Computed properties of NiPd3Au3Al (Ama2)

NiPd3Au3Al was derived from Pd4Au3Al (I4/mmm) by replacing 25% of the Pd by Ni in an ordered pattern, then rearranging the Pd and Ni atoms into a pattern of space group Ama2.

How was it computed?
VASP relaxed the cell in r2SCAN, with PBE PAW potentials (Al, Ni, Pd, Au), a 450 eV cutoff, Gaussian smearing of 0.1 eV. A copy was also relaxed with PBEsol (VASP).

Computing times, on virtual CPUs of a shared Intel Xeon server
Method | k-points | One run
r2SCAN (VASP) | 5×5×5 | not given
r2SCAN (GPAW) | 5×5×5 | 48 min on 8 CPUs
PBEsol (VASP) | 5×5×5 | not given
One run is the wall time to compute the 16-atom cell from scratch, at fixed geometry with those k-points, plus any analysis of its bands, orbitals and charges, which differs between methods.

The properties listed below are for a state with no moment on Ni. The density of states is a broadened average over interpolated bands, and can be 20% or more from the value at the Fermi level itself.

Where are the atoms?
The crystal is orthorhombic (Ama2). Its primitive cell in extended XYZ format, in Å:
16
Lattice="-4.0801 4.0666 0 -4.0775 -4.0911 0 2.0388 2.0456 7.2918" pbc="T T T"
Al -0.02 -0.02 7.27
Al -4.059 0.008 7.27
Pd -4.079 2.027 1.612
Pd -4.078 -2.052 1.828
Pd -2.041 4.073 5.64
Pd -6.118 -0.018 1.828
Pd -2.039 -0.006 1.612
Pd -0.001 2.039 5.64
Ni -2.039 -0.006 5.475
Ni -4.079 2.027 5.475
Au -1.893 -1.899 7.204
Au -2.186 1.887 7.204
Au -0.034 -0.034 3.706
Au -4.044 0.022 3.706
Au -2.069 2.004 3.725
Au -2.01 -2.016 3.725

What does the calculation predict?
Property | r2SCAN | PBEsol
Formation energy (eV/atom) | −0.304 | −0.317
Volume per atom (Å³) | 15.16 | 14.79
Density of states within 0.4 eV of E_F (states/eV per atom) | 0.44 | 0.49

It has no band gap in r2SCAN, and the states at the Fermi level are mainly Ni d and Pd d. With 7×7×7 k-points in place of 5×5×5, r2SCAN gives a density of states within 0.4 eV of E_F of 0.48 states/eV per atom.

What is known of its stability?
At 0 K, the machine-learned potential SevenNet-0 finds a vibration that is very soft or unstable.